Relaxed structures: SbSe

Biaxial strain was applied to SbSe in the (010) plane. Positive strain is tensile. The atoms and the rest of the lattice relaxed, so that the only stress is the imposed one.

SbSe (Imm2), relaxed in r2SCAN+D3(BJ) (VASP):
{"group": "Imm2", "cell": {"a": 3.925, "b": 14.326, "c": 4.144}, "sites": [["Sb", "4d", 0, 0.3969, 0.9985], ["Se", "4d", 0, 0.1376, 0.0799]]}

SbSe (Imm2), relaxed in rev-vdW-DF2 (VASP):
{"group": "Imm2", "cell": {"a": 3.972, "b": 14.169, "c": 4.109}, "sites": [["Sb", "4d", 0, 0.1053, 0.0071], ["Se", "4d", 0, 0.3595, 0.0713]]}

SbSe (Imm2), -1.5% biaxial strain in the (010) plane, relaxed in r2SCAN+D3(BJ) (VASP):
{"group": "Imm2", "cell": {"a": 3.866, "b": 14.362, "c": 4.082}, "sites": [["Sb", "4d", 0, 0.1027, 0.005], ["Se", "4d", 0, 0.3613, 0.0734]]}

SbSe (Imm2), -1.5% biaxial strain in the (010) plane, relaxed in rev-vdW-DF2 (VASP):
{"group": "Imm2", "cell": {"a": 3.913, "b": 14.261, "c": 4.048}, "sites": [["Sb", "4d", 0, 0.3956, 0.0134], ["Se", "4d", 0, 0.142, 0.065]]}

SbSe (Imm2), -3% biaxial strain in the (010) plane, relaxed in r2SCAN+D3(BJ) (VASP):
{"group": "Imm2", "cell": {"a": 3.807, "b": 14.42, "c": 4.02}, "sites": [["Sb", "4d", 0, 0.1022, 0.0108], ["Se", "4d", 0, 0.36, 0.0676]]}

SbSe (Imm2), -3% biaxial strain in the (010) plane, relaxed in rev-vdW-DF2 (VASP):
{"group": "Imm2", "cell": {"a": 3.853, "b": 14.371, "c": 3.986}, "sites": [["Sb", "4d", 0, 0.1036, 0.02], ["Se", "4d", 0, 0.3561, 0.0584]]}

SbSe (Imm2), -4.5% biaxial strain in the (010) plane, relaxed in r2SCAN+D3(BJ) (VASP):
{"group": "Imm2", "cell": {"a": 3.748, "b": 14.524, "c": 3.958}, "sites": [["Sb", "4d", 0, 0.1015, 0.0165], ["Se", "4d", 0, 0.358, 0.0619]]}

SbSe (Imm2), -4.5% biaxial strain in the (010) plane, relaxed in rev-vdW-DF2 (VASP):
{"group": "Imm2", "cell": {"a": 3.794, "b": 14.506, "c": 3.924}, "sites": [["Sb", "4d", 0, 0.1027, 0.9718], ["Se", "4d", 0, 0.3537, 0.9498]]}

SbSe (Imm2), -4.5% biaxial strain in the (010) plane, other dimensions held, relaxed in r2SCAN+D3(BJ) (VASP):
{"group": "Imm2", "cell": {"a": 3.748, "b": 14.326, "c": 3.958}, "sites": [["Sb", "4d", 0, 0.1026, 0.0175], ["Se", "4d", 0, 0.3575, 0.0609]]}
